Relaxed structures: SrZrO3

In SrZrO3, one Zr atom in 8 was replaced by In, Ta or Bi. All runs used one cell of 40 atoms, in which the atoms and the lattice relaxed.

SrZrO3 (Pnma), relaxed in r2SCAN+D3(BJ):
{"group": "Pnma", "cell": {"a": 5.822, "b": 8.185, "c": 5.777}, "sites": [["O", "4c", 0.0188, 0.75, 0.9247], ["O", "8d", 0.214, 0.5397, 0.2862], ["Sr", "4c", 0.031, 0.25, 0.5067], ["Zr", "4a", 0, 0, 0]]}

In substituting for Zr in SrZrO3 (Pnma), 1 in 8, spin-polarized, relaxed in r2SCAN:
{"group": "P-1", "cell": {"a": 8.231, "b": 8.232, "c": 10.055, "alpha": 113.85, "beta": 113.98, "gamma": 90.48}, "sites": [["In", "1a", 0, 0, 0], ["O", "2i", 0.0156, 0.7253, 0.9591], ["O", "2i", 0.0203, 0.235, 0.5411], ["O", "2i", 0.1002, 0.081, 0.2559], ["O", "2i", 0.1708, 0.6547, 0.2504], ["O", "2i", 0.1951, 0.4818, 0.4623], ["O", "2i", 0.2308, 0.4449, 0.9612], ["O", "2i", 0.2757, 0.0578, 0.0416], ["O", "2i", 0.3068, 0.0212, 0.5414], ["O", "2i", 0.3274, 0.8483, 0.7497], ["O", "2i", 0.4032, 0.4246, 0.7511], ["O", "2i", 0.4821, 0.268, 0.4628], ["O", "2i", 0.4837, 0.7691, 0.0392], ["Sr", "2i", 0.136, 0.6075, 0.7496], ["Sr", "2i", 0.1425, 0.1132, 0.7521], ["Sr", "2i", 0.3535, 0.3861, 0.25], ["Sr", "2i", 0.3588, 0.8964, 0.2473], ["Zr", "1c", 0, 0.5, 0], ["Zr", "1d", 0.5, 0, 0], ["Zr", "1e", 0.5, 0.5, 0], ["Zr", "2i", 0.25, 0.7507, 0.4998], ["Zr", "2i", 0.2509, 0.2512, 0.5014]]}

In substituting for Zr in SrZrO3 (Pnma), 1 in 8, spin-polarized, relaxed in PBEsol:
{"group": "P-1", "cell": {"a": 8.191, "b": 8.191, "c": 9.999, "alpha": 113.82, "beta": 113.94, "gamma": 90.62}, "sites": [["In", "1a", 0, 0, 0], ["O", "2i", 0.0161, 0.7237, 0.957], ["O", "2i", 0.0214, 0.2354, 0.5435], ["O", "2i", 0.0998, 0.0783, 0.2568], ["O", "2i", 0.1733, 0.6554, 0.2506], ["O", "2i", 0.1935, 0.4811, 0.4611], ["O", "2i", 0.23, 0.443, 0.9595], ["O", "2i", 0.2778, 0.0605, 0.0443], ["O", "2i", 0.309, 0.0225, 0.5443], ["O", "2i", 0.3243, 0.8477, 0.7497], ["O", "2i", 0.404, 0.4272, 0.7513], ["O", "2i", 0.4814, 0.2683, 0.4614], ["O", "2i", 0.4836, 0.7698, 0.0411], ["Sr", "2i", 0.1367, 0.6052, 0.7494], ["Sr", "2i", 0.1446, 0.1126, 0.7523], ["Sr", "2i", 0.3517, 0.3872, 0.2502], ["Sr", "2i", 0.3577, 0.8979, 0.2469], ["Zr", "1c", 0, 0.5, 0], ["Zr", "1d", 0.5, 0, 0], ["Zr", "1e", 0.5, 0.5, 0], ["Zr", "2i", 0.25, 0.7509, 0.5], ["Zr", "2i", 0.2508, 0.2509, 0.5014]]}

In substituting for Zr in SrZrO3 (Pnma), 1 in 8, spin-polarized, relaxed in r2SCAN+D3(BJ):
{"group": "P-1", "cell": {"a": 8.206, "b": 8.207, "c": 10.024, "alpha": 113.86, "beta": 113.99, "gamma": 90.47}, "sites": [["In", "1a", 0, 0, 0], ["O", "2i", 0.0157, 0.7253, 0.9588], ["O", "2i", 0.0205, 0.2343, 0.5414], ["O", "2i", 0.0996, 0.0806, 0.2555], ["O", "2i", 0.1714, 0.6549, 0.2503], ["O", "2i", 0.194, 0.4817, 0.4619], ["O", "2i", 0.2305, 0.4444, 0.9606], ["O", "2i", 0.2757, 0.0583, 0.0419], ["O", "2i", 0.3077, 0.0213, 0.5416], ["O", "2i", 0.327, 0.8481, 0.7497], ["O", "2i", 0.4036, 0.425, 0.751], ["O", "2i", 0.4818, 0.2687, 0.4623], ["O", "2i", 0.4835, 0.7693, 0.0397], ["Sr", "2i", 0.1364, 0.6074, 0.7496], ["Sr", "2i", 0.1428, 0.1129, 0.752], ["Sr", "2i", 0.3532, 0.3865, 0.2501], ["Sr", "2i", 0.3587, 0.8966, 0.2474], ["Zr", "1c", 0, 0.5, 0], ["Zr", "1d", 0.5, 0, 0], ["Zr", "1e", 0.5, 0.5, 0], ["Zr", "2i", 0.2499, 0.7507, 0.4998], ["Zr", "2i", 0.2509, 0.2514, 0.5015]]}

Ta substituting for Zr in SrZrO3 (Pnma), 1 in 8, spin-polarized, relaxed in r2SCAN:
{"group": "P-1", "cell": {"a": 8.193, "b": 8.204, "c": 10.034, "alpha": 113.97, "beta": 113.92, "gamma": 90.33}, "sites": [["O", "2i", 0.0196, 0.8094, 0.5394], ["O", "2i", 0.046, 0.7729, 0.0306], ["O", "2i", 0.0781, 0.6018, 0.2496], ["O", "2i", 0.1458, 0.1568, 0.2417], ["O", "2i", 0.2259, 0.5151, 0.532], ["O", "2i", 0.2269, 0.0153, 0.9688], ["O", "2i", 0.27, 0.4884, 0.0414], ["O", "2i", 0.2723, 0.9813, 0.4624], ["O", "2i", 0.3459, 0.3293, 0.749], ["O", "2i", 0.4167, 0.903, 0.7506], ["O", "2i", 0.4476, 0.731, 0.9615], ["O", "2i", 0.4831, 0.6916, 0.4658], ["Sr", "2i", 0.1075, 0.136, 0.7511], ["Sr", "2i", 0.1122, 0.6413, 0.749], ["Sr", "2i", 0.3866, 0.8583, 0.2487], ["Sr", "2i", 0.392, 0.3622, 0.2507], ["Ta", "1a", 0, 0, 0], ["Zr", "1c", 0, 0.5, 0], ["Zr", "1d", 0.5, 0, 0], ["Zr", "1e", 0.5, 0.5, 0], ["Zr", "2i", 0.2493, 0.7503, 0.4995], ["Zr", "2i", 0.2497, 0.2488, 0.5]]}

Ta substituting for Zr in SrZrO3 (Pnma), 1 in 8, spin-polarized, relaxed in PBEsol:
{"group": "P-1", "cell": {"a": 8.155, "b": 8.158, "c": 9.976, "alpha": 113.92, "beta": 113.91, "gamma": 90.45}, "sites": [["O", "2i", 0.0202, 0.8112, 0.5405], ["O", "2i", 0.0485, 0.7739, 0.0331], ["O", "2i", 0.0756, 0.6004, 0.2494], ["O", "2i", 0.1459, 0.1599, 0.242], ["O", "2i", 0.2257, 0.516, 0.5338], ["O", "2i", 0.2269, 0.0161, 0.9677], ["O", "2i", 0.2708, 0.4878, 0.0429], ["O", "2i", 0.2721, 0.98, 0.4598], ["O", "2i", 0.3457, 0.3263, 0.749], ["O", "2i", 0.4185, 0.9039, 0.7503], ["O", "2i", 0.445, 0.7299, 0.9593], ["O", "2i", 0.4823, 0.6897, 0.4643], ["Sr", "2i", 0.1058, 0.1369, 0.7509], ["Sr", "2i", 0.1114, 0.6427, 0.7487], ["Sr", "2i", 0.3879, 0.8563, 0.2487], ["Sr", "2i", 0.3937, 0.361, 0.2508], ["Ta", "1a", 0, 0, 0], ["Zr", "1c", 0, 0.5, 0], ["Zr", "1d", 0.5, 0, 0], ["Zr", "1e", 0.5, 0.5, 0], ["Zr", "2i", 0.2493, 0.7503, 0.4993], ["Zr", "2i", 0.2497, 0.2489, 0.5002]]}

Ta substituting for Zr in SrZrO3 (Pnma), 1 in 8, spin-polarized, relaxed in r2SCAN+D3(BJ):
{"group": "P-1", "cell": {"a": 8.171, "b": 8.178, "c": 10.006, "alpha": 113.95, "beta": 113.93, "gamma": 90.33}, "sites": [["O", "2i", 0.0195, 0.8102, 0.5392], ["O", "2i", 0.0471, 0.7733, 0.0316], ["O", "2i", 0.0778, 0.601, 0.2497], ["O", "2i", 0.1456, 0.1579, 0.2418], ["O", "2i", 0.2258, 0.5155, 0.5328], ["O", "2i", 0.2272, 0.0161, 0.969], ["O", "2i", 0.2701, 0.4877, 0.0415], ["O", "2i", 0.2727, 0.981, 0.4618], ["O", "2i", 0.346, 0.3287, 0.749], ["O", "2i", 0.4165, 0.9036, 0.7505], ["O", "2i", 0.4465, 0.7307, 0.9609], ["O", "2i", 0.483, 0.6908, 0.4657], ["Sr", "2i", 0.1073, 0.1362, 0.7511], ["Sr", "2i", 0.1121, 0.6417, 0.749], ["Sr", "2i", 0.3869, 0.858, 0.2486], ["Sr", "2i", 0.3923, 0.362, 0.2507], ["Ta", "1a", 0, 0, 0], ["Zr", "1c", 0, 0.5, 0], ["Zr", "1d", 0.5, 0, 0], ["Zr", "1e", 0.5, 0.5, 0], ["Zr", "2i", 0.2492, 0.7502, 0.4993], ["Zr", "2i", 0.2498, 0.2488, 0.5]]}

Bi substituting for Zr in SrZrO3 (Pnma), 1 in 8, spin-polarized, relaxed in r2SCAN:
{"group": "P-1", "cell": {"a": 8.263, "b": 8.266, "c": 10.089, "alpha": 113.87, "beta": 113.93, "gamma": 90.58}, "sites": [["Bi", "1a", 0, 0, 0], ["O", "2i", 0.0203, 0.7184, 0.9523], ["O", "2i", 0.0213, 0.2392, 0.5425], ["O", "2i", 0.0989, 0.0701, 0.2595], ["O", "2i", 0.1704, 0.6555, 0.2509], ["O", "2i", 0.1984, 0.4808, 0.4631], ["O", "2i", 0.2324, 0.4418, 0.9646], ["O", "2i", 0.2837, 0.0687, 0.0501], ["O", "2i", 0.3062, 0.0215, 0.5446], ["O", "2i", 0.323, 0.8493, 0.75], ["O", "2i", 0.4019, 0.419, 0.7506], ["O", "2i", 0.479, 0.768, 0.0371], ["O", "2i", 0.4821, 0.2662, 0.4631], ["Sr", "2i", 0.1383, 0.6005, 0.7452], ["Sr", "2i", 0.1488, 0.1168, 0.7501], ["Sr", "2i", 0.359, 0.3952, 0.2549], ["Sr", "2i", 0.3639, 0.8924, 0.25], ["Zr", "1c", 0, 0.5, 0], ["Zr", "1d", 0.5, 0, 0], ["Zr", "1e", 0.5, 0.5, 0], ["Zr", "2i", 0.2492, 0.7515, 0.5009], ["Zr", "2i", 0.2511, 0.2493, 0.501]]}

Bi substituting for Zr in SrZrO3 (Pnma), 1 in 8, spin-polarized, relaxed in PBEsol (doubtful):
{"group": "P-1", "cell": {"a": 8.222, "b": 8.224, "c": 10.032, "alpha": 113.84, "beta": 113.88, "gamma": 90.69}, "sites": [["Bi", "1a", 0, 0, 0], ["O", "2i", 0.0201, 0.7171, 0.9506], ["O", "2i", 0.0224, 0.2395, 0.5446], ["O", "2i", 0.0986, 0.0664, 0.2601], ["O", "2i", 0.1729, 0.6559, 0.251], ["O", "2i", 0.1965, 0.4799, 0.4615], ["O", "2i", 0.2316, 0.4404, 0.9629], ["O", "2i", 0.2855, 0.0705, 0.0526], ["O", "2i", 0.3081, 0.0225, 0.5468], ["O", "2i", 0.3204, 0.8485, 0.75], ["O", "2i", 0.4026, 0.4209, 0.7505], ["O", "2i", 0.4794, 0.7688, 0.0389], ["O", "2i", 0.4815, 0.2668, 0.4618], ["Sr", "2i", 0.1392, 0.5983, 0.7451], ["Sr", "2i", 0.1509, 0.1166, 0.7501], ["Sr", "2i", 0.3581, 0.3966, 0.2554], ["Sr", "2i", 0.3637, 0.8935, 0.2501], ["Zr", "1c", 0, 0.5, 0], ["Zr", "1d", 0.5, 0, 0], ["Zr", "1e", 0.5, 0.5, 0], ["Zr", "2i", 0.249, 0.7514, 0.5009], ["Zr", "2i", 0.251, 0.249, 0.5007]]}

Bi substituting for Zr in SrZrO3 (Pnma), 1 in 8, spin-polarized, relaxed in r2SCAN+D3(BJ):
{"group": "P-1", "cell": {"a": 8.239, "b": 8.242, "c": 10.059, "alpha": 113.86, "beta": 113.94, "gamma": 90.57}, "sites": [["Bi", "1a", 0, 0, 0], ["O", "2i", 0.0205, 0.7182, 0.9518], ["O", "2i", 0.0215, 0.2387, 0.5428], ["O", "2i", 0.0985, 0.0694, 0.2593], ["O", "2i", 0.1709, 0.6559, 0.2509], ["O", "2i", 0.1976, 0.4806, 0.4626], ["O", "2i", 0.2322, 0.4411, 0.9643], ["O", "2i", 0.2838, 0.0694, 0.0505], ["O", "2i", 0.307, 0.0217, 0.5449], ["O", "2i", 0.3225, 0.849, 0.7501], ["O", "2i", 0.4022, 0.4194, 0.7505], ["O", "2i", 0.4786, 0.7682, 0.0375], ["O", "2i", 0.4818, 0.2665, 0.4625], ["Sr", "2i", 0.1384, 0.6003, 0.7452], ["Sr", "2i", 0.1491, 0.1166, 0.7501], ["Sr", "2i", 0.3587, 0.3953, 0.2549], ["Sr", "2i", 0.3637, 0.8927, 0.25], ["Zr", "1c", 0, 0.5, 0], ["Zr", "1d", 0.5, 0, 0], ["Zr", "1e", 0.5, 0.5, 0], ["Zr", "2i", 0.2492, 0.7515, 0.5009], ["Zr", "2i", 0.2511, 0.2492, 0.5009]]}
